Relaxed structures: AuSn

Films of AuSn with (10-10) faces were cut to different thicknesses. Each has the bulk's composition, and bare surfaces. The in-plane lattice was held at the bulk's, and all atoms relaxed.

The (10-10) surface of AuSn (P63/mmc), 3.8 Å film, relaxed in PBE (VASP):
4
Lattice="4.4141 0 0 0 5.6588 0 0 0 15.5485" pbc="T T F"
Sn 0 1.415 6.803
Au 2.207 0 7.774
Au 2.207 2.829 7.774
Sn 0 4.244 8.745

The (10-10) surface of AuSn (P63/mmc), 7.6 Å film, relaxed in PBE (VASP):
8
Lattice="4.4141 0 0 0 5.6588 0 0 0 19.3712" pbc="T T F"
Sn 0 1.415 6.747
Au 2.207 2.831 7.831
Au 2.207 5.657 7.831
Sn 0 4.244 8.927
Sn 2.207 1.415 10.444
Au 0 0.002 11.54
Au 0 2.827 11.54
Sn 2.207 4.244 12.624

The (10-10) surface of AuSn (P63/mmc), 11.5 Å film, relaxed in PBE (VASP):
12
Lattice="4.4141 0 0 0 5.6588 0 0 0 23.1939" pbc="T T F"
Sn 0 1.415 6.738
Au 2.207 2.836 7.867
Au 2.207 5.652 7.867
Sn 0 4.244 8.979
Sn 2.207 1.415 10.41
Au 0 0 11.597
Au 0 2.829 11.597
Sn 2.207 4.244 12.784
Sn 0 1.415 14.215
Au 2.207 0.007 15.327
Au 2.207 2.823 15.327
Sn 0 4.244 16.456

The (10-10) surface of AuSn (P63/mmc), 15.3 Å film, relaxed in PBE (VASP):
16
Lattice="4.4141 0 0 0 5.6588 0 0 0 27.0166" pbc="T T F"
Sn 0 1.415 6.75
Au 2.207 2.84 7.877
Au 2.207 5.649 7.877
Sn 0 4.244 8.996
Sn 2.207 1.415 10.404
Au 0 2.843 11.608
Au 0 5.646 11.608
Sn 2.207 4.244 12.873
Sn 0 1.415 14.144
Au 2.207 0.013 15.409
Au 2.207 2.816 15.409
Sn 0 4.244 16.612
Sn 2.207 1.415 18.021
Au 0 0.01 19.14
Au 0 2.819 19.14
Sn 2.207 4.244 20.266
